Computed properties of Co2AgPd2Si5 (P4mm)

Co2AgPd2Si5 was built from Co2PtPd2Si5 (P4mm; itself made from CoSi by substitution) by replacing Pt by Ag.

VASP relaxed the cell in PBEsol, with PBE PAW potentials (Si, Co, Pd, Ag), a 450 eV cutoff, Gaussian smearing of 0.1 eV. A copy was also relaxed with the machine-learned potential PET-OMat-S.

Computing times, on virtual CPUs of a shared server
Method | k-points | One run
PBEsol (VASP) | 11×11×2 | 3 min on 1 CPU
TPSS (VASP) | 11×11×2 | 19 min on 1 CPU
PET-OMat-S | n/a | under 1 s on 1 CPU
One run is the wall time to compute the 10-atom cell from scratch, at fixed geometry with those k-points, plus any analysis of its bands, orbitals and charges, which differs between methods.

A machine-learned potential finds that this structure, once disturbed, distorts and gains at least 151 meV per atom. The density of states is a broadened average over interpolated bands, and can be 20% or more from the value at the Fermi level itself. The properties listed below are for a state with no moment on Co.

The crystal is tetragonal (P4mm). Its primitive cell in JSON:
{"lattice_angstrom": [[2.8032, 0.0, 0.0], [0.0, 2.8032, 0.0], [0.0, 0.0, 16.5434]], "species": ["Si", "Si", "Si", "Si", "Si", "Co", "Co", "Pd", "Pd", "Ag"], "fractional": [[0.5, 0.5, 0.1194], [0.5, 0.5, 0.3281], [0.5, 0.5, 0.4904], [0.5, 0.5, 0.699], [0.5, 0.5, 0.8628], [0.0, 0.0, 0.4064], [0.0, 0.0, 0.7753], [0.0, 0.0, 0.2312], [0.0, 0.0, 0.5987], [0.0, 0.0, 0.9887]]}

At 0 K, PET-OMat-S finds it unstable, with imaginary vibration at the zone centre (down to 52i cm⁻¹).

Property | PBEsol | PET-OMat-S
Formation energy (eV/atom) | −0.266 | −0.159
Volume per atom (Å³) | 13.00 | 13.52
Density of states at E_F (states/eV per atom) | 0.51 | n/a

It has no band gap in PBEsol, and the states at the Fermi level are mainly Co d.